Relaxed structures: K4PtP2

One point defect at a time was put into K4PtP2: P vacancy; Pt-on-P antisite. The perfect cell has 28 atoms. Its lattice was held, and the atoms relaxed.

K4PtP2 (R-3m), relaxed in r2SCAN+SOC:
{"group": "R-3m", "cell": {"a": 5.551, "c": 26.523}, "sites": [["K", "6c", 0, 0, 0.2093], ["K", "6c", 0, 0, 0.3731], ["P", "6c", 0, 0, 0.0842], ["Pt", "3a", 0, 0, 0]]}

A neutral P vacancy in K4PtP2 (R-3m), 28-atom cell, relaxed in r2SCAN:
{"group": "R3m", "cell": {"a": 11.082, "c": 26.604}, "sites": [["K", "3a", 0, 0, 0.2254], ["K", "3a", 0, 0, 0.3731], ["K", "3a", 0, 0, 0.6244], ["K", "3a", 0, 0, 0.798], ["K", "9b", 0.0038, 0.5019, 0.6263], ["K", "9b", 0.0096, 0.5048, 0.3671], ["K", "9b", 0.1681, 0.3363, 0.5422], ["K", "9b", 0.1726, 0.3451, 0.1229], ["P", "3a", 0, 0, 0.9262], ["P", "9b", 0.1678, 0.3357, 0.247], ["P", "9b", 0.1689, 0.3378, 0.4161], ["Pt", "3a", 0, 0, 0.009], ["Pt", "9b", 0.0044, 0.5022, 0.9982]]}

A neutral P vacancy in K4PtP2 (R-3m), 28-atom cell, relaxed in PBEsol:
{"group": "R3m", "cell": {"a": 10.985, "c": 26.392}, "sites": [["K", "3a", 0, 0, 0.2225], ["K", "3a", 0, 0, 0.3723], ["K", "3a", 0, 0, 0.6245], ["K", "3a", 0, 0, 0.7973], ["K", "9b", 0.0046, 0.5023, 0.6259], ["K", "9b", 0.0071, 0.5036, 0.3685], ["K", "9b", 0.168, 0.3361, 0.5426], ["K", "9b", 0.1726, 0.3452, 0.1232], ["P", "3a", 0, 0, 0.9243], ["P", "9b", 0.1675, 0.335, 0.247], ["P", "9b", 0.1685, 0.337, 0.4167], ["Pt", "3a", 0, 0, 0.0074], ["Pt", "9b", 0.0033, 0.5017, 0.9985]]}

A neutral P vacancy in K4PtP2 (R-3m), 28-atom cell, relaxed in r2SCAN+SOC:
{"group": "R3m", "cell": {"a": 11.102, "c": 26.523}, "sites": [["K", "3a", 0, 0, 0.2258], ["K", "3a", 0, 0, 0.3745], ["K", "3a", 0, 0, 0.6237], ["K", "3a", 0, 0, 0.7969], ["K", "9b", 0.0035, 0.5017, 0.6264], ["K", "9b", 0.0097, 0.5048, 0.3674], ["K", "9b", 0.1678, 0.3356, 0.5422], ["K", "9b", 0.171, 0.342, 0.1222], ["P", "3a", 0, 0, 0.9268], ["P", "9b", 0.1677, 0.3354, 0.2468], ["P", "9b", 0.1687, 0.3373, 0.4162], ["Pt", "3a", 0, 0, 0.0096], ["Pt", "9b", 0.0043, 0.5022, 0.9981]]}

A neutral Pt-on-P antisite in K4PtP2 (R-3m), 28-atom cell, relaxed in r2SCAN:
{"group": "R3m", "cell": {"a": 11.082, "c": 26.604}, "sites": [["K", "3a", 0, 0, 0.2104], ["K", "3a", 0, 0, 0.3714], ["K", "3a", 0, 0, 0.6304], ["K", "3a", 0, 0, 0.7904], ["K", "9b", 0.0005, 0.5002, 0.791], ["K", "9b", 0.0007, 0.5004, 0.2091], ["K", "9b", 0.0036, 0.5018, 0.6254], ["K", "9b", 0.1717, 0.3434, 0.7082], ["P", "3a", 0, 0, 0.9121], ["P", "9b", 0.1668, 0.3336, 0.2493], ["P", "9b", 0.1668, 0.3336, 0.4171], ["Pt", "3a", 0, 0, 0.0904], ["Pt", "3a", 0, 0, 0.9949], ["Pt", "9b", 0, 0.5, 0.9998]]}

A neutral Pt-on-P antisite in K4PtP2 (R-3m), 28-atom cell, relaxed in PBEsol:
{"group": "R3m", "cell": {"a": 10.985, "c": 26.392}, "sites": [["K", "3a", 0, 0, 0.2109], ["K", "3a", 0, 0, 0.3721], ["K", "3a", 0, 0, 0.6299], ["K", "3a", 0, 0, 0.7901], ["K", "9b", 0.0008, 0.5004, 0.791], ["K", "9b", 0.0009, 0.5005, 0.2091], ["K", "9b", 0.0033, 0.5017, 0.6253], ["K", "9b", 0.1716, 0.3432, 0.7085], ["P", "3a", 0, 0, 0.9116], ["P", "9b", 0.1668, 0.3335, 0.4176], ["P", "9b", 0.1669, 0.3338, 0.2488], ["Pt", "3a", 0, 0, 0.0905], ["Pt", "3a", 0, 0, 0.9947], ["Pt", "9b", 0, 0.5, 0.9998]]}

A neutral Pt-on-P antisite in K4PtP2 (R-3m), 28-atom cell, relaxed in r2SCAN+SOC:
{"group": "R3m", "cell": {"a": 11.102, "c": 26.523}, "sites": [["K", "3a", 0, 0, 0.2115], ["K", "3a", 0, 0, 0.3723], ["K", "3a", 0, 0, 0.6293], ["K", "3a", 0, 0, 0.7897], ["K", "9b", 0.001, 0.5005, 0.2095], ["K", "9b", 0.0021, 0.501, 0.6251], ["K", "9b", 0.1671, 0.3343, 0.1242], ["K", "9b", 0.1708, 0.3416, 0.7082], ["P", "3a", 0, 0, 0.9125], ["P", "9b", 0.1667, 0.3335, 0.249], ["P", "9b", 0.1669, 0.3339, 0.4174], ["Pt", "3a", 0, 0, 0.09], ["Pt", "3a", 0, 0, 0.9952], ["Pt", "9b", 0.0001, 0.5, 0.9998]]}
